GaGe11 (Cm)

GaGe11 was built from GaSn11 (Cm; itself made from Sn by substitution) by replacing Sn by Ge.

How was it computed?
Structure relaxed by PBEsol in the program VASP. Relaxed separately: the machine-learned potential PET-MAD-S 1.6.

Computing times, on virtual CPUs of a shared server
Method | k-points | One run
PBEsol (VASP) | 6×6×5 | 2.1 min on 8 CPUs
PET-MAD-S 1.6 | n/a | under 1 s on 1 CPU
One run is the wall time to compute the 12-atom cell from scratch, at fixed geometry with those k-points, plus any analysis of its bands, orbitals and charges, which differs between methods.

The density of states is a broadened average over interpolated bands, and can be 20% or more from the value at the Fermi level itself. In a related crystal, the density of states within 0.4 eV of E_F still moved on a denser k-mesh.

What does the calculation predict?
Method | Formation energy (eV/atom) | Volume per atom (Å³) | Bulk modulus (GPa) | Density of states within 0.4 eV of E_F (states/eV per atom)
PBEsol | 0.153 | 18.31 | n/a | 0.38
PET-MAD-S 1.6 | 0.341 | 18.82 | 60 | n/a

It has no band gap in PBEsol, and the states at the Fermi level are mainly Ge p. The tight-binding model GFN1-xTB has no result, as it relaxes the crystal to another structure.

What is known of its stability?
At 0 K, PET-MAD-S 1.6 finds no imaginary vibration in a supercell of 24 atoms. In PBEsol it is unstable against its elements.

Where are the atoms?
Monoclinic, Cm (No. 8), with a = 15.974 Å, b = 5.056 Å, c = 5.527 Å, β = 100.0°
Ga 2a (1/2, 0, 0.364)
Ge 2a (0.1686, 0, 0.190), 2a (0.0004, 0, 0.026), 2a (0.8318, 0, 0.524), 2a (0.6657, 0, 0.347), 2a (0.1659, 0, 0.689), 2a (0.9995, 0, 0.521), 2a (0.5001, 0, 0.862), 2a (0.3337, 0, 0.679), 2a (0.8338, 0, 0.022), 2a (0.6658, 0, 0.846), 2a (0.3345, 0, 0.180)